Relaxed structures: PdTl2Br2Cl4

In PdTl2Br2Cl4, one Tl atom in 8 was replaced by Al or Zn. All runs used one cell of 36 atoms, in which the atoms and the lattice relaxed.

PdTl2Br2Cl4 (I4/mmm), relaxed in PBEsol (VASP):
{"group": "I4/mmm", "cell": {"a": 6.927, "c": 9.816}, "sites": [["Br", "4e", 0, 0, 0.2503], ["Cl", "8h", 0.2356, 0.2356, 0], ["Pd", "2a", 0, 0, 0], ["Tl", "4d", 0, 0.5, 0.25]]}

PdTl2Br2Cl4 (I4/mmm), relaxed in WC (SIESTA):
{"group": "I4/mmm", "cell": {"a": 6.875, "c": 9.634}, "sites": [["Br", "4e", 0, 0, 0.2558], ["Cl", "8h", 0.2384, 0.2384, 0], ["Pd", "2a", 0, 0, 0], ["Tl", "4d", 0, 0.5, 0.25]]}

Al substituting for Tl in PdTl2Br2Cl4 (I4/mmm), 1 in 8, relaxed in PBEsol (VASP):
36
Lattice="6.8717 6.8337 -0.4507 -7.0626 7.0246 -0.1648 -0.309 6.4694 10.3318" pbc="T T T"
Cl 1.545 8.577 -0.091
Cl -1.723 8.517 0.026
Cl -1.55 12.143 0.104
Tl 3.162 6.595 1.864
Br 0.177 14.541 1.887
Tl -3.152 6.47 2.12
Tl 0.092 10.215 2.17
Br -4.257 10.182 2.334
Br 0.073 5.284 2.497
Br 4.578 9.692 2.532
Al 0.259 3.037 3.048
Cl 2.048 11.827 3.825
Cl 1.923 8.583 4.348
Cl -1.725 10.819 4.587
Pd 3.526 10.197 4.78
Pd -3.948 10.327 4.815
Cl -4.386 12.598 4.793
Cl -3.446 8.062 4.874
Cl -6.259 9.843 5.035
Cl 5.075 11.894 5.084
Cl -2.168 15.589 5.55
Br -0.55 13.633 6.875
Br 2.626 10.571 7.017
Br -3.851 10.412 7.267
Tl 2.655 13.763 7.373
Tl -0.552 10.306 7.57
Tl -3.709 13.725 7.74
Br -0.952 5.915 8.004
Tl -0.517 16.65 8.125
Cl 0.918 8.306 9.609
Cl 1.296 11.884 9.635
Cl -2.028 11.832 9.775
Cl 4.628 14.749 9.829
Pd -0.382 13.429 9.961
Cl -5.593 12.185 10.157
Pd -0.392 6.555 10.308

Zn substituting for Tl in PdTl2Br2Cl4 (I4/mmm), 1 in 8, relaxed in PBEsol (VASP):
{"group": "I-42m", "cell": {"a": 9.686, "c": 20.029}, "sites": [["Br", "8i", 0.1885, 0.1885, 0.5005], ["Br", "8i", 0.2393, 0.2393, 0.2455], ["Cl", "16j", 0.0017, 0.2418, 0.6387], ["Cl", "16j", 0.0241, 0.2606, 0.1088], ["Pd", "8i", 0.2369, 0.2369, 0.6228], ["Tl", "2a", 0, 0, 0], ["Tl", "4c", 0, 0.5, 0], ["Tl", "4d", 0, 0.5, 0.25], ["Tl", "4e", 0, 0, 0.2434], ["Zn", "2b", 0, 0, 0.5]]}

Zn substituting for Tl in PdTl2Br2Cl4 (I4/mmm), 1 in 8, relaxed in r2SCAN (VASP):
{"group": "I-42m", "cell": {"a": 9.829, "c": 20.467}, "sites": [["Br", "8i", 0.1872, 0.1872, 0.5018], ["Br", "8i", 0.2393, 0.2393, 0.2444], ["Cl", "16j", 0.0034, 0.2416, 0.6388], ["Cl", "16j", 0.0261, 0.2612, 0.1089], ["Pd", "8i", 0.2366, 0.2366, 0.6233], ["Tl", "2a", 0, 0, 0], ["Tl", "4c", 0, 0.5, 0], ["Tl", "4d", 0, 0.5, 0.25], ["Tl", "4e", 0, 0, 0.2421], ["Zn", "2b", 0, 0, 0.5]]}

Zn substituting for Tl in PdTl2Br2Cl4 (I4/mmm), 1 in 8, relaxed in WC (SIESTA):
{"group": "I-42m", "cell": {"a": 9.559, "c": 19.676}, "sites": [["Br", "8i", 0.1923, 0.1923, 0.4979], ["Br", "8i", 0.2423, 0.2423, 0.2489], ["Cl", "16j", 0.0003, 0.2432, 0.3627], ["Cl", "16j", 0.0166, 0.2574, 0.1112], ["Pd", "8i", 0.2394, 0.2394, 0.623], ["Tl", "2a", 0, 0, 0], ["Tl", "4c", 0, 0.5, 0], ["Tl", "4d", 0, 0.5, 0.25], ["Tl", "4e", 0, 0, 0.2382], ["Zn", "2b", 0, 0, 0.5]]}
